Crystal record: PbSO (P213)

This crystal was built from PbO2 (Pa-3) by replacing 50% of the O by S in an ordered pattern.

Method
r2SCAN: meta-GGA DFT (VASP), gave the structure
PBEsol: plane-wave DFT (GPAW), relaxed for itself
SevenNet-0: machine-learned potential, relaxed for itself

Computing times, on virtual CPUs of a shared Intel Xeon server
Method | k-points | One run
r2SCAN (VASP) | 6×6×6 | not given
r2SCAN (GPAW) | 6×6×6 | 3.7 min on 8 CPUs
PBEsol (GPAW) | 6×6×6 | 3.2 min on 4 CPUs
OFR2 (VASP) | 6×6×6 | not given
MS2 (VASP) | 6×6×6 | not given
HSE06 (VASP) | 4×4×4 | not given
SevenNet-0 | n/a | under 1 s on 1 CPU
One run is the wall time to compute the 12-atom cell from scratch, at fixed geometry with those k-points, plus any analysis of its bands, orbitals and charges, which differs between methods.

A machine-learned potential finds that this structure, once disturbed, distorts and gains at least 63 meV per atom. The formation energy's elemental references include the S8 molecule. The density of states is a broadened average over interpolated bands, and can be 20% or more from the value at the Fermi level itself. A review of the runs doubts the density of states, as the average over energy may be far from the value at the Fermi level itself, and can even change the other way.

Structure
data_PbSO
_symmetry_space_group_name_H-M 'P213'
_symmetry_Int_Tables_number 198
_cell_length_a 6
_cell_length_b 6
_cell_length_c 6
_cell_angle_alpha 90
_cell_angle_beta 90
_cell_angle_gamma 90
loop_
_atom_site_label
_atom_site_fract_x
_atom_site_fract_y
_atom_site_fract_z
S1 0.3272 0.3272 0.3272
O1 0.1536 0.8464 0.3464
Pb1 0.0593 0.0593 0.0593

Properties
Property | r2SCAN | PBEsol | SevenNet-0
Formation energy (eV/atom) | −0.403 | −0.360 | −0.271
Volume per atom (Å³) | 18.00 | 17.69 | 18.53
Bulk modulus (GPa) | n/a | n/a | 64
Density of states within 0.4 eV of E_F (states/eV per atom) | 0.60 | 0.59 | n/a

It has no band gap in r2SCAN, and the states at the Fermi level are mainly S p and O p.

Stability
At 0 K, SevenNet-0 finds no imaginary vibration at the zone centre.